Computed properties of BaCaAs12 (Pm)

This crystal was derived from BaN6 (P21/m) by replacing 50% of the Ba by Ca in an ordered pattern, then replacing N by As.

The geometry is from r2SCAN (our DFT code, 500 eV cutoff) under symmetry constraints. Values from PBEsol (our DFT code) follow a separate relaxation.

Computing times, on virtual CPUs of a shared AMD EPYC server
Method | k-points | One run
r2SCAN (our DFT code) | 5×7×3 | 4.3 min on 1 CPU
r2SCAN (VASP) | 5×7×3 | not given
PBEsol (our DFT code) | 5×7×3 | 2.3 min on 1 CPU
TPSS (VASP) | 5×7×3 | not given
MVS (VASP) | 5×7×3 | not given
HSE06 (VASP) | 3×4×2 | not given
One run is the wall time to compute the 14-atom cell from scratch, at fixed geometry with those k-points, plus any analysis of its bands, orbitals and charges, which differs between methods.

An atom moved by 2.6 Å as the cell relaxed, so its bonds may not be those that it was built with. The cell's proportions changed by 107% as it relaxed. A machine-learned potential finds that this structure, once disturbed, distorts and gains at least 58 meV per atom. The density of states is a broadened average over interpolated bands, and can be 20% or more from the value at the Fermi level itself.

Monoclinic, Pm (No. 6), with a = 6.738 Å, b = 4.927 Å, c = 10.941 Å, β = 107.3°
As 1b (0.869, 1/2, 0.9551), 1a (0.980, 0, 0.9405), 1b (0.443, 1/2, 0.0747), 1a (0.361, 0, 0.9929), 1b (0.231, 1/2, 0.2335), 1a (0.665, 0, 0.6825), 1b (0.594, 1/2, 0.7480), 1a (0.387, 0, 0.2912), 1b (0.905, 1/2, 0.4924), 1a (0.334, 0, 0.5018), 1b (0.264, 1/2, 0.4822), 1a (0.962, 0, 0.5880)
Ca 1b (0.158, 1/2, 0.7839)
Ba 1a (0.847, 0, 0.2331)

Formation energy (eV/atom): r2SCAN gives −0.229, PBEsol gives −0.189
Volume per atom (Å³): r2SCAN gives 24.76, PBEsol gives 23.36
Bulk modulus (GPa): PBEsol gives 39
Density of states within 0.4 eV of E_F (states/eV per atom): r2SCAN gives 0.29, PBEsol gives 0.36

It has no band gap in r2SCAN, and the states at the Fermi level are mainly As p. VdW-DF-cx in the program VASP has no result, as its relaxation didn't settle in 14 steps. The hybrid MN12-SX in the program VASP has no result, as it failed a test of convergence.

At 0 K, PBEsol finds no imaginary vibration at the zone centre, though the machine-learned potential PET-OMat-S finds it unstable, with imaginary vibration at the zone centre (down to 29i cm⁻¹).